Relaxed structures: Ba2SiO4

In Ba2SiO4, one Ba atom in 8 (20-fold site) was replaced by Na, Mg or Sc. All runs used one cell of 28 atoms, in which the atoms and the lattice relaxed.

Ba2SiO4 (Pnma), relaxed in BEEF-vdW (VASP):
{"group": "Pnma", "cell": {"a": 7.578, "b": 5.885, "c": 10.406}, "sites": [["Ba", "4c", 0.0052, 0.25, 0.1954], ["Ba", "4c", 0.1623, 0.75, 0.4189], ["O", "4c", 0.0095, 0.75, 0.0807], ["O", "4c", 0.1923, 0.25, 0.4311], ["O", "8d", 0.1965, 0.0198, 0.6507], ["Si", "4c", 0.2262, 0.75, 0.0799]]}

Na substituting for Ba (20-fold site) in Ba2SiO4 (Pnma), 1 in 8, spin-polarized, relaxed in r2SCAN (VASP):
28
Lattice="0 -5.7835 0 -7.501 0 0.0102 0.0142 0 -10.3411" pbc="T T T"
Si -1.7 -4.338 -9.557
O -5.211 -1.446 -9.626
Ba -4.954 -4.338 -9.472
O -0.072 -4.338 -9.535
O -2.316 -5.693 -8.889
O -2.316 -2.982 -8.889
Ba -0.065 -1.446 -8.282
Ba -3.658 -1.446 -7.215
O -5.871 -5.694 -6.8
O -5.871 -2.982 -6.8
Si -5.461 -4.338 -6.008
O -3.809 -4.338 -5.904
O -1.327 -1.446 -5.826
Na -1.279 -4.338 -5.441
O -6.143 -4.338 -4.517
Ba -6.327 -1.446 -4.392
O -3.668 -1.446 -4.416
Si -2.029 -1.446 -4.341
O -1.516 -2.775 -3.543
O -1.516 -0.116 -3.543
Ba -3.72 -4.338 -3.141
Ba -7.456 -4.338 -2.014
O -5.222 -2.781 -1.567
O -5.222 -0.111 -1.567
O -7.438 -1.446 -0.853
Ba -2.541 -1.446 -0.898
O -2.297 -4.338 -0.771
Si -5.811 -1.446 -0.825

Na substituting for Ba (20-fold site) in Ba2SiO4 (Pnma), 1 in 8, spin-polarized, relaxed in PBEsol (VASP):
28
Lattice="0 -5.7319 0 -7.4463 0 -0.0012 -0.0016 0 -10.2613" pbc="T T T"
Si -1.7 -4.299 -9.493
O -0.064 -4.299 -9.464
O -5.184 -1.433 -9.52
Ba -4.925 -4.299 -9.397
O -2.323 -5.661 -8.825
O -2.323 -2.937 -8.825
Ba -0.082 -1.433 -8.219
Ba -3.675 -1.433 -7.138
O -5.881 -5.66 -6.744
O -5.881 -2.938 -6.744
Si -5.405 -4.299 -5.967
O -3.756 -4.299 -5.901
O -1.347 -1.433 -5.808
Na -1.323 -4.299 -5.518
O -6.063 -4.299 -4.448
Ba -6.3 -1.433 -4.399
O -3.674 -1.433 -4.341
Si -2.032 -1.433 -4.306
O -1.482 -2.763 -3.515
O -1.482 -0.103 -3.515
Ba -3.685 -4.299 -3.148
Ba -7.383 -4.299 -2.015
O -5.163 -2.779 -1.539
O -5.163 -0.087 -1.539
O -7.399 -1.433 -0.852
Ba -2.532 -1.433 -0.887
O -2.28 -4.299 -0.794
Si -5.763 -1.433 -0.81

Na substituting for Ba (20-fold site) in Ba2SiO4 (Pnma), 1 in 8, spin-polarized, relaxed in BEEF-vdW (VASP):
28
Lattice="0 -5.8648 0 -7.5721 0 0.005 0.0069 0 -10.4848" pbc="T T T"
O -5.252 -1.466 -9.79
Si -1.715 -4.399 -9.684
O -0.074 -4.399 -9.697
Ba -5.018 -4.399 -9.628
O -2.317 -5.767 -9
O -2.317 -3.03 -9
Ba -0.041 -1.466 -8.39
Ba -3.678 -1.466 -7.312
O -5.908 -5.764 -6.915
O -5.908 -3.033 -6.915
Si -5.494 -4.399 -6.107
O -3.837 -4.399 -5.956
O -1.335 -1.466 -5.879
Na -1.314 -4.399 -5.516
O -6.215 -4.399 -4.614
Ba -6.378 -1.466 -4.509
O -3.711 -1.466 -4.495
Si -2.063 -1.466 -4.39
O -1.559 -2.806 -3.576
O -1.559 -0.126 -3.576
Ba -3.783 -4.399 -3.187
Ba -7.55 -4.399 -2.057
O -5.301 -2.815 -1.604
O -5.301 -0.117 -1.604
Ba -2.558 -1.466 -0.877
O -2.334 -4.399 -0.759
O -7.516 -1.466 -0.834
Si -5.877 -1.466 -0.848

Mg substituting for Ba (20-fold site) in Ba2SiO4 (Pnma), 1 in 8, relaxed in r2SCAN (VASP):
28
Lattice="-0.0056 -5.6879 0.0504 -7.5212 -0.0082 0.0727 0.1003 0.094 -10.4662" pbc="T T T"
Si -1.629 -4.228 -9.633
O -0.004 -4.138 -9.591
O -5.234 -1.293 -9.648
Ba -4.942 -4.199 -9.416
O -2.32 -2.878 -9.026
O -2.209 -5.567 -8.91
Ba 0.009 -1.419 -8.329
Ba -3.627 -1.335 -7.284
O -5.722 -2.851 -6.798
O -5.753 -5.527 -6.697
Si -5.265 -4.164 -5.948
O -1.43 -1.962 -5.872
O -3.607 -4.148 -5.797
Mg -1.736 -3.875 -5.227
Ba -6.258 -1.324 -4.494
O -5.955 -4.101 -4.447
Si -2.034 -1.346 -4.444
O -3.642 -1.185 -4.35
O -1.329 -5.563 -4.156
O -1.586 -2.597 -3.464
Ba -3.808 -4.317 -2.949
Ba -7.472 -4.229 -1.922
O -5.3 -0.126 -1.506
O -5.248 -2.788 -1.397
O 0 -1.459 -0.886
Ba -2.624 -1.498 -0.766
O -2.264 -4.402 -0.743
Si -5.897 -1.438 -0.732

Mg substituting for Ba (20-fold site) in Ba2SiO4 (Pnma), 1 in 8, relaxed in PBEsol (VASP):
28
Lattice="-0.0071 -5.6631 0.0597 -7.4538 -0.0103 0.0719 0.099 0.1114 -10.3942" pbc="T T T"
Si -1.611 -4.198 -9.561
O -5.165 -1.252 -9.563
O 0.022 -4.101 -9.529
Ba -4.885 -4.167 -9.358
O -2.307 -2.84 -8.953
O -2.188 -5.543 -8.827
Ba 0.015 -1.407 -8.287
Ba -3.592 -1.316 -7.224
O -5.678 -2.82 -6.773
O -5.723 -5.512 -6.646
Si -5.226 -4.135 -5.907
O -3.563 -4.125 -5.754
O -1.39 -1.935 -5.834
Mg -1.686 -3.852 -5.185
Ba -6.212 -1.305 -4.484
O -5.93 -4.054 -4.402
Si -2.019 -1.328 -4.402
O -3.635 -1.155 -4.332
O -1.3 -5.522 -4.085
O -1.586 -2.588 -3.415
Ba -3.779 -4.302 -2.933
Ba -7.41 -4.198 -1.896
O -5.266 -0.121 -1.516
O -5.188 -2.797 -1.371
O -0.026 -1.475 -0.849
O -2.26 -4.398 -0.745
Ba -2.612 -1.495 -0.747
Si -5.848 -1.436 -0.719

Mg substituting for Ba (20-fold site) in Ba2SiO4 (Pnma), 1 in 8, relaxed in BEEF-vdW (VASP):
28
Lattice="-0.0059 -5.7595 0.0602 -7.6072 -0.0088 0.0752 0.1035 0.1119 -10.6179" pbc="T T T"
Si -1.645 -4.274 -9.761
O -5.293 -1.264 -9.8
O -0.009 -4.158 -9.731
Ba -5.015 -4.235 -9.56
O -2.353 -2.917 -9.153
O -2.201 -5.629 -9.022
Ba 0.03 -1.442 -8.454
Ba -3.646 -1.333 -7.387
O -5.752 -2.886 -6.913
O -5.801 -5.583 -6.783
Si -5.309 -4.204 -6.036
O -3.643 -4.199 -5.87
O -1.44 -1.988 -5.931
Mg -1.776 -3.918 -5.275
Ba -6.312 -1.325 -4.596
O -6.008 -4.121 -4.526
Si -2.062 -1.353 -4.5
O -3.679 -1.172 -4.436
O -1.339 -5.632 -4.202
O -1.642 -2.613 -3.494
Ba -3.881 -4.377 -2.971
Ba -7.578 -4.258 -1.932
O -5.402 -0.131 -1.544
O -5.308 -2.818 -1.398
O -0.001 -1.504 -0.874
O -2.291 -4.481 -0.733
Si -5.972 -1.454 -0.742
Ba -2.643 -1.523 -0.743

Sc substituting for Ba (20-fold site) in Ba2SiO4 (Pnma), 1 in 8, spin-polarized, relaxed in r2SCAN (VASP):
28
Lattice="0.0156 -5.7111 -0.0388 -7.5213 0.0213 0.041 0.0553 -0.074 -10.518" pbc="T T T"
Si -1.665 -4.323 -9.782
O -0.038 -4.372 -9.745
O -5.282 -1.525 -9.744
Ba -4.974 -4.346 -9.581
O -2.339 -5.672 -9.153
O -2.289 -2.969 -9.118
Ba -0.037 -1.491 -8.383
Ba -3.655 -1.508 -7.407
O -5.713 -5.676 -6.917
O -5.753 -2.968 -6.841
Si -5.302 -4.337 -6.098
O -3.617 -4.302 -5.984
O -1.51 -0.907 -5.934
Sc -1.657 -4.541 -5.528
O -5.944 -4.396 -4.581
Ba -6.25 -1.489 -4.544
Si -2.039 -1.44 -4.445
O -3.642 -1.554 -4.288
O -1.349 -2.913 -4.169
O -1.447 -0.216 -3.527
Ba -3.777 -4.267 -3.049
Ba -7.441 -4.291 -2.008
O -5.256 -2.731 -1.54
O -5.252 -0.064 -1.458
O -7.507 -1.418 -0.878
O -2.252 -4.214 -0.847
Si -5.884 -1.419 -0.783
Ba -2.606 -1.375 -0.821

Sc substituting for Ba (20-fold site) in Ba2SiO4 (Pnma), 1 in 8, spin-polarized, relaxed in PBEsol (VASP):
28
Lattice="0.0188 -5.6687 -0.0468 -7.4565 0.0255 0.0548 0.0743 -0.0883 -10.4874" pbc="T T T"
Si -1.62 -4.298 -9.763
O 0.015 -4.337 -9.732
O -5.205 -1.527 -9.684
Ba -4.893 -4.321 -9.566
O -2.292 -5.657 -9.132
O -2.258 -2.94 -9.102
Ba -0.01 -1.501 -8.376
Ba -3.587 -1.507 -7.383
O -5.642 -5.667 -6.909
O -5.674 -2.94 -6.835
Si -5.241 -4.32 -6.084
O -3.546 -4.286 -5.951
O -1.466 -0.893 -5.907
Sc -1.623 -4.518 -5.488
O -5.898 -4.38 -4.564
Ba -6.205 -1.494 -4.582
Si -2.027 -1.438 -4.422
O -3.638 -1.575 -4.283
O -1.32 -2.912 -4.134
O -1.456 -0.193 -3.501
Ba -3.752 -4.225 -3.036
Ba -7.375 -4.263 -1.986
O -5.211 -2.721 -1.519
O -5.193 -0.039 -1.429
O -2.234 -4.177 -0.865
O -0.012 -1.409 -0.9
Si -5.838 -1.401 -0.759
Ba -2.596 -1.356 -0.806

Sc substituting for Ba (20-fold site) in Ba2SiO4 (Pnma), 1 in 8, spin-polarized, relaxed in BEEF-vdW (VASP):
28
Lattice="0.0145 -5.7753 -0.0446 -7.6055 0.0199 0.044 0.0591 -0.0843 -10.6883" pbc="T T T"
O -0.041 -4.458 -9.912
Si -1.679 -4.377 -9.945
O -5.347 -1.565 -9.907
Ba -5.042 -4.408 -9.764
O -2.375 -5.731 -9.315
O -2.281 -3.005 -9.268
Ba -0.021 -1.491 -8.524
Ba -3.684 -1.539 -7.542
O -5.753 -5.731 -7.04
O -5.811 -3 -6.943
Si -5.348 -4.384 -6.205
O -3.649 -4.332 -6.1
O -1.552 -0.913 -6.017
Sc -1.71 -4.602 -5.601
O -5.976 -4.459 -4.67
Ba -6.305 -1.508 -4.654
Si -2.068 -1.466 -4.514
O -1.362 -2.952 -4.254
O -3.681 -1.59 -4.345
O -1.469 -0.239 -3.58
Ba -3.837 -4.311 -3.085
Ba -7.539 -4.361 -2.038
O -5.337 -2.774 -1.549
O -5.312 -0.078 -1.467
O -2.271 -4.245 -0.856
O -7.59 -1.428 -0.876
Si -5.956 -1.444 -0.791
Ba -2.621 -1.39 -0.811
